Relaxed structures: LiCoO2

In LiCoO2, one O atom in 14 was replaced by F, P or Cl. All runs used one cell of 28 atoms, in which the atoms and the lattice relaxed.

LiCoO2 (R-3m), relaxed in PBE (Quantum ESPRESSO):
{"group": "R-3m", "cell": {"a": 2.848, "c": 14.022}, "sites": [["Co", "3b", 0, 0, 0.5], ["Li", "3a", 0, 0, 0], ["O", "6c", 0, 0, 0.2392]]}

F substituting for O in LiCoO2 (R-3m), 1 in 14, spin-polarized, relaxed in PBE (Quantum ESPRESSO):
{"group": "R3", "cell": {"a": 7.552, "c": 14.151}, "sites": [["Co", "3a", 0, 0, 0.5017], ["Co", "9b", 0.047, 0.238, 0.1674], ["Co", "9b", 0.14, 0.7146, 0.5035], ["F", "3a", 0, 0, 0.7326], ["Li", "3a", 0, 0, 0.0024], ["Li", "9b", 0.0503, 0.248, 0.665], ["Li", "9b", 0.1417, 0.7108, 0.0024], ["O", "3a", 0, 0, 0.2396], ["O", "9b", 0.0474, 0.2359, 0.9055], ["O", "9b", 0.0479, 0.2379, 0.429], ["O", "9b", 0.1429, 0.714, 0.7618], ["O", "9b", 0.1464, 0.7191, 0.2399]]}

P substituting for O in LiCoO2 (R-3m), 1 in 14, spin-polarized, relaxed in PBE (Quantum ESPRESSO):
{"group": "R3", "cell": {"a": 7.678, "c": 14.279}, "sites": [["Co", "3a", 0, 0, 0.4944], ["Co", "9b", 0.0501, 0.8009, 0.1677], ["Co", "9b", 0.142, 0.4299, 0.4987], ["Li", "3a", 0, 0, 0.002], ["Li", "9b", 0.0315, 0.7996, 0.6651], ["Li", "9b", 0.1147, 0.3928, 0.0114], ["O", "3a", 0, 0, 0.7618], ["O", "9b", 0.0404, 0.8089, 0.9034], ["O", "9b", 0.0653, 0.8249, 0.4216], ["O", "9b", 0.1475, 0.4297, 0.7631], ["O", "9b", 0.1478, 0.4362, 0.2344], ["P", "3a", 0, 0, 0.2455]]}

Cl substituting for O in LiCoO2 (R-3m), 1 in 14, spin-polarized, relaxed in PBE (Quantum ESPRESSO):
{"group": "R3", "cell": {"a": 7.658, "c": 14.304}, "sites": [["Cl", "3a", 0, 0, 0.7364], ["Co", "3a", 0, 0, 0.5036], ["Co", "9b", 0.0454, 0.2366, 0.1676], ["Co", "9b", 0.136, 0.7159, 0.5031], ["Li", "3a", 0, 0, 0.001], ["Li", "9b", 0.0509, 0.4356, 0.3272], ["Li", "9b", 0.1333, 0.6995, 0.0027], ["O", "3a", 0, 0, 0.2385], ["O", "9b", 0.0463, 0.2343, 0.4314], ["O", "9b", 0.0516, 0.2379, 0.9052], ["O", "9b", 0.1428, 0.7093, 0.7631], ["O", "9b", 0.1484, 0.7233, 0.24]]}
